Relaxed structures: Ti3Mo3C2P4

One point defect at a time was put into Ti3Mo3C2P4: P-on-C antisite; Ti interstitial. The perfect cell has 48 atoms. Its lattice was held, and the atoms relaxed.

Ti3Mo3C2P4 (P-3m1), relaxed in r2SCAN+D3(BJ)-ATM:
{"group": "P-3m1", "cell": {"a": 3.156, "c": 18.376}, "sites": [["C", "2d", "1/3", "2/3", 0.426], ["Mo", "1a", 0, 0, 0], ["Mo", "2c", 0, 0, 0.1761], ["P", "2d", "1/3", "2/3", 0.088], ["P", "2d", "1/3", "2/3", 0.7356], ["Ti", "1b", 0, 0, 0.5], ["Ti", "2c", 0, 0, 0.3601]]}

A neutral P-on-C antisite in Ti3Mo3C2P4 (P-3m1), 48-atom cell, relaxed in r2SCAN:
{"group": "P3m1", "cell": {"a": 6.337, "c": 18.409}, "sites": [["C", "1c", "2/3", "1/3", 0.5763], ["C", "3d", 0.1672, 0.3345, 0.575], ["C", "3d", 0.334, 0.167, 0.427], ["Mo", "1a", 0, 0, 0.1743], ["Mo", "1a", 0, 0, 0.8242], ["Mo", "1a", 0, 0, 0.9995], ["Mo", "3d", 0.0041, 0.502, 0.1748], ["Mo", "3d", 0.5, 0.0001, 0.9994], ["Mo", "3d", 0.5003, 0.0007, 0.8242], ["P", "1b", "1/3", "2/3", 0.0868], ["P", "1b", "1/3", "2/3", 0.4262], ["P", "1b", "1/3", "2/3", 0.7368], ["P", "1c", "2/3", "1/3", 0.2604], ["P", "1c", "2/3", "1/3", 0.9118], ["P", "3d", 0.1648, 0.3297, 0.2631], ["P", "3d", 0.1667, 0.3333, 0.9118], ["P", "3d", 0.3326, 0.1663, 0.7363], ["P", "3d", 0.3342, 0.1671, 0.0872], ["Ti", "1a", 0, 0, 0.3602], ["Ti", "1a", 0, 0, 0.5013], ["Ti", "1a", 0, 0, 0.6416], ["Ti", "3d", 0.0023, 0.5011, 0.643], ["Ti", "3d", 0.5096, 0.0192, 0.5034], ["Ti", "3d", 0.5114, 0.0228, 0.355]]}

A neutral P-on-C antisite in Ti3Mo3C2P4 (P-3m1), 48-atom cell, relaxed in PBEsol:
{"group": "P3m1", "cell": {"a": 6.253, "c": 18.437}, "sites": [["C", "1b", "1/3", "2/3", 0.576], ["C", "3d", 0.3316, 0.1658, 0.574], ["C", "3d", 0.5003, 0.0006, 0.4279], ["Mo", "1c", "2/3", "1/3", 0.1744], ["Mo", "1c", "2/3", "1/3", 0.8242], ["Mo", "1c", "2/3", "1/3", 0.9995], ["Mo", "3d", 0.165, 0.33, 0.1749], ["Mo", "3d", 0.1667, 0.3333, 0.9994], ["Mo", "3d", 0.1671, 0.3343, 0.824], ["P", "1a", 0, 0, 0.087], ["P", "1a", 0, 0, 0.4268], ["P", "1a", 0, 0, 0.7361], ["P", "1b", "1/3", "2/3", 0.261], ["P", "1b", "1/3", "2/3", 0.9116], ["P", "3d", 0.0009, 0.5004, 0.0873], ["P", "3d", 0.3332, 0.1666, 0.9116], ["P", "3d", 0.3369, 0.1685, 0.2639], ["P", "3d", 0.5006, 0.0013, 0.7355], ["Ti", "1c", "2/3", "1/3", 0.3604], ["Ti", "1c", "2/3", "1/3", 0.5009], ["Ti", "1c", "2/3", "1/3", 0.6412], ["Ti", "3d", 0.1654, 0.3308, 0.6431], ["Ti", "3d", 0.1761, 0.3522, 0.5039], ["Ti", "3d", 0.1778, 0.3557, 0.3549]]}

A neutral P-on-C antisite in Ti3Mo3C2P4 (P-3m1), 48-atom cell, relaxed in r2SCAN+D3(BJ)-ATM:
{"group": "P3m1", "cell": {"a": 6.312, "c": 18.376}, "sites": [["C", "1c", "2/3", "1/3", 0.5763], ["C", "3d", 0.1673, 0.3345, 0.5748], ["C", "3d", 0.3338, 0.1669, 0.4271], ["Mo", "1a", 0, 0, 0.1744], ["Mo", "1a", 0, 0, 0.8242], ["Mo", "1a", 0, 0, 0.9995], ["Mo", "3d", 0.0039, 0.502, 0.1748], ["Mo", "3d", 0.5, 0.0001, 0.9994], ["Mo", "3d", 0.5004, 0.0007, 0.8242], ["P", "1b", "1/3", "2/3", 0.0869], ["P", "1b", "1/3", "2/3", 0.4262], ["P", "1b", "1/3", "2/3", 0.7367], ["P", "1c", "2/3", "1/3", 0.2605], ["P", "1c", "2/3", "1/3", 0.9118], ["P", "3d", 0.1649, 0.3298, 0.2633], ["P", "3d", 0.1667, 0.3333, 0.9118], ["P", "3d", 0.3325, 0.1663, 0.7362], ["P", "3d", 0.3342, 0.1671, 0.0872], ["Ti", "1a", 0, 0, 0.3602], ["Ti", "1a", 0, 0, 0.5012], ["Ti", "1a", 0, 0, 0.6416], ["Ti", "3d", 0.0023, 0.5012, 0.6431], ["Ti", "3d", 0.5095, 0.019, 0.5035], ["Ti", "3d", 0.5113, 0.0226, 0.3549]]}

A neutral Ti interstitial in Ti3Mo3C2P4 (P-3m1), 48-atom cell, relaxed in r2SCAN:
49
Lattice="3.1684 5.4879 0 3.1684 -5.4879 0 0 0 -18.4088" pbc="T T T"
Mo 4.679 -2.716 -18.301
Mo 3.097 0.067 -18.281
Mo 6.262 0.067 -18.281
Mo 4.679 2.869 -18.295
P 3.086 -3.604 -16.71
P 4.679 -0.865 -16.717
P 1.511 -0.825 -16.697
P 3.104 1.884 -16.71
Mo 4.679 -2.695 -15.115
Mo 3.102 0.038 -15.099
Mo 6.257 0.038 -15.099
Mo 4.679 2.815 -15.116
P 3.101 -1.805 -13.511
P 1.511 0.969 -13.521
P 4.679 0.98 -13.519
P 3.089 3.683 -13.511
Ti 3.097 0.036 -11.858
Ti 6.262 0.036 -11.858
Ti 4.679 -2.711 -11.776
Ti 4.679 2.776 -11.782
C 3.095 -3.674 -10.579
C 1.511 -0.912 -10.641
C 4.679 -0.922 -10.635
C 3.096 1.814 -10.579
Ti 3.084 -0.07 -9.354
Ti 6.275 -0.07 -9.354
Ti 4.679 -2.83 -9.151
Ti 4.679 2.631 -9.17
C 4.679 0.861 -8.015
C 3.096 -1.892 -7.924
C 1.511 0.835 -7.913
C 3.094 3.596 -7.924
Ti 3.181 -0.005 -6.863
Ti 6.177 -0.005 -6.863
Ti 4.679 -2.761 -6.502
Ti 1.511 -2.597 -6.528
P 2.901 -3.871 -4.939
Ti 1.511 0.069 -4.86
P 3.289 1.617 -4.939
P 3.263 -1.556 -4.806
P 2.928 3.931 -4.806
Mo 4.679 2.85 -3.188
Mo 4.679 -2.731 -3.142
Mo 3.189 0.132 -2.954
Mo 6.169 0.132 -2.954
P 3.124 -1.779 -1.522
P 1.511 0.941 -1.518
P 3.067 3.708 -1.522
P 4.679 1.086 -1.449

A neutral Ti interstitial in Ti3Mo3C2P4 (P-3m1), 48-atom cell, relaxed in PBEsol:
49
Lattice="3.1264 5.4151 0 3.1264 -5.4151 0 0 0 -18.4374" pbc="T T T"
Mo 4.617 -2.685 -18.328
Mo 3.062 0.058 -18.315
Mo 6.173 0.058 -18.315
Mo 4.617 2.826 -18.319
P 3.043 -3.564 -16.732
P 4.617 -0.861 -16.735
P 1.491 -0.817 -16.72
P 3.065 1.851 -16.732
Mo 4.617 -2.67 -15.136
Mo 3.061 0.037 -15.121
Mo 6.174 0.037 -15.121
Mo 4.617 2.772 -15.136
P 3.06 -1.781 -13.515
P 1.491 0.948 -13.522
P 4.617 0.96 -13.521
P 3.048 3.634 -13.515
Ti 3.057 0.029 -11.86
Ti 6.178 0.029 -11.86
Ti 4.617 -2.679 -11.792
Ti 4.617 2.738 -11.798
C 3.056 -3.617 -10.579
C 1.491 -0.903 -10.63
C 4.617 -0.909 -10.625
C 3.053 1.799 -10.579
Ti 3.043 -0.052 -9.354
Ti 6.192 -0.052 -9.354
Ti 4.617 -2.771 -9.18
Ti 4.617 2.626 -9.201
C 4.617 0.873 -8.035
C 3.053 -1.849 -7.939
C 1.491 0.841 -7.937
C 3.055 3.566 -7.939
Ti 3.144 0.014 -6.87
Ti 6.091 0.014 -6.87
Ti 1.491 -2.565 -6.558
Ti 4.617 -2.739 -6.526
P 2.844 -3.826 -4.951
P 3.264 1.589 -4.951
Ti 1.491 0.057 -4.884
P 3.244 -1.527 -4.846
P 2.864 3.888 -4.846
Mo 4.617 -2.708 -3.17
Mo 4.617 2.804 -3.211
Mo 3.142 0.113 -2.969
Mo 6.093 0.113 -2.969
P 3.083 -1.77 -1.528
P 1.491 0.924 -1.518
P 4.617 1.07 -1.46
P 3.025 3.645 -1.528

A neutral Ti interstitial in Ti3Mo3C2P4 (P-3m1), 48-atom cell, relaxed in r2SCAN+D3(BJ)-ATM:
49
Lattice="3.1562 5.4667 0 3.1562 -5.4667 0 0 0 -18.3755" pbc="T T T"
Mo 4.661 -2.708 -18.269
Mo 3.086 0.065 -18.25
Mo 6.237 0.065 -18.25
Mo 4.661 2.856 -18.262
P 3.074 -3.592 -16.679
P 4.661 -0.864 -16.687
P 1.505 -0.823 -16.666
P 3.093 1.875 -16.679
Mo 4.661 -2.685 -15.087
Mo 3.092 0.037 -15.072
Mo 6.231 0.037 -15.072
Mo 4.661 2.803 -15.088
P 3.089 -1.799 -13.483
P 1.505 0.964 -13.493
P 4.661 0.974 -13.49
P 3.078 3.668 -13.483
Ti 4.661 -2.702 -11.755
Ti 3.085 0.035 -11.835
Ti 6.238 0.035 -11.835
Ti 4.661 2.765 -11.761
C 3.083 -3.658 -10.557
C 1.505 -0.91 -10.617
C 4.661 -0.919 -10.612
C 3.083 1.809 -10.557
Ti 3.072 -0.067 -9.333
Ti 6.25 -0.067 -9.333
Ti 4.661 2.628 -9.156
Ti 4.661 -2.815 -9.136
C 4.661 0.862 -8.002
C 3.085 -1.882 -7.911
C 1.505 0.834 -7.9
C 3.082 3.585 -7.911
Ti 3.171 -0.002 -6.848
Ti 6.152 -0.002 -6.848
Ti 4.661 -2.752 -6.492
Ti 1.505 -2.586 -6.518
P 2.886 -3.855 -4.931
Ti 1.505 0.067 -4.856
P 3.28 1.611 -4.931
P 3.255 -1.55 -4.803
P 2.911 3.917 -4.803
Mo 4.661 2.838 -3.182
Mo 4.661 -2.724 -3.139
Mo 3.177 0.129 -2.952
Mo 6.145 0.129 -2.952
P 3.112 -1.775 -1.52
P 1.505 0.935 -1.516
P 3.054 3.692 -1.52
P 4.661 1.081 -1.447
